Magnetic moments of Tl2Fe2O3 (P21/c)

The starting structure is that of Na2Cd2O3 (P21/c), with Cd replaced by Fe, and Na replaced by Tl.

Method
VASP relaxed the atoms and the lattice in PBE+U, with PBE PAW potentials (O, Fe_pv, Tl_d), a 520 eV cutoff, Gaussian smearing of 0.05 eV, U = 5.3 eV on Fe d and 4×4×2 k-points along the computed cell's own vectors. r2SCAN was run once at that geometry, with no U, from the same starting spins. The spins are collinear and spin–orbit coupling is left out, so no moment has an orbital part. An atom's moment is the part within a sphere round it, so the atoms' moments needn't add up to the cell's. In a test, such moments on V to Ni lay typically 0.2 to 0.4 μB from measured ordered moments. In a test, a search of spin orders like the one below ended with antiparallel spins for three in four known antiferromagnets, and with parallel ones for seven in eight ferromagnets.

Computing times, on virtual CPUs of a shared server
Method | k-points | Work | Runs | Total CPU time
PBE+U (VASP) | 4×4×2 | 1 cell of 28 atoms, relaxed | 12 | 14 h
r2SCAN (VASP) | 4×4×2 | 1 cell of 28 atoms, fixed geometry | 1 | 2.5 h
A total includes any relaxation, mostly from another method's geometry, and further runs for band edges, spin states, other properties or references, whose cells and meshes can differ.

The atoms moved far, or the cell changed much in shape, as it relaxed. So its bonds may not be those of the starting structure. The PBE+U formation energy is against the pure elements, each relaxed by the same method but with no U on Fe. It includes the fitted corrections of Wang et al. (2021) that the Materials Project uses: −0.687 eV for each O and −2.256 eV for each Fe. In a test on known compounds, such values lay typically 0.05 eV per atom from measured enthalpies, and over 0.18 in one case of ten. It doesn't show whether the crystal is stable against other compounds.

Results
Net spin moment of the 28-atom cell: PBE+U gives 0.00 μB, r2SCAN gives 0.00 μB
Formation energy: PBE+U gives −1.071 eV/atom
Volume: PBE+U gives 16.77 Å³ per atom

In PBE+U the state given has antiparallel spins that cancel, and a gap at the computed k-points. Its spins started with sizes of 5 μB on Fe. The cell was doubled to hold this order. The crystal was first relaxed from a start with parallel spins, and two other patterns of signs were then tried at that geometry. The lower lay 40 meV per atom of Fe below the first state, so it was relaxed in its turn and is the one given. The first had parallel spins, with a net moment of 32.00 μB for this cell. An order that wasn't tried may lie lower. The relaxation kept the symmetry of the atoms and their starting spins. Any distortions of under 0.02 Å were then averaged out.

Structure
The crystal is monoclinic (P21/c). Its 28-atom cell in fractional coordinates:
a, b, c = 6.218, 6.646, 11.556 Å; α, β, γ = 79.6°, 90°, 90°
O 0.5 0.5 0
O 0 0 0
O 0.1527 0.8933 0.2815
O 0.6527 0.1067 0.2185
O 0.3473 0.3933 0.2815
O 0.8473 0.6067 0.2185
O 0.5 0 0.5
O 0 0.5 0.5
O 0.1527 0.3933 0.7815
O 0.6527 0.6067 0.7185
O 0.3473 0.8933 0.7815
O 0.8473 0.1067 0.7185
Fe 0.3765 0.0698 0.3375
Fe 0.8765 0.9302 0.1625
Fe 0.1235 0.5698 0.3375
Fe 0.6235 0.4302 0.1625
Fe 0.3765 0.5698 0.8375
Fe 0.8765 0.4302 0.6625
Fe 0.1235 0.0698 0.8375
Fe 0.6235 0.9302 0.6625
Tl 0.6303 0.6514 0.4017
Tl 0.8697 0.1514 0.4017
Tl 0.1303 0.3486 0.0983
Tl 0.3697 0.8486 0.0983
Tl 0.6303 0.1514 0.9017
Tl 0.8697 0.6514 0.9017
Tl 0.1303 0.8486 0.5983
Tl 0.3697 0.3486 0.5983

Spin moments in μB, in the same order of atoms:
PBE+U: 0.00 0.00 0.00 0.00 0.00 0.00 0.00 0.00 0.00 0.00 0.00 0.00 3.68 −3.68 −3.68 3.68 −3.68 3.68 3.68 −3.68 0.00 0.00 0.00 0.00 0.00 0.00 0.00 0.00
r2SCAN: 0.00 0.00 0.00 0.00 0.00 0.00 0.00 0.00 0.00 0.00 0.00 0.00 3.52 −3.52 −3.52 3.52 −3.52 3.52 3.52 −3.52 0.00 0.00 0.00 0.00 0.00 0.00 0.00 0.00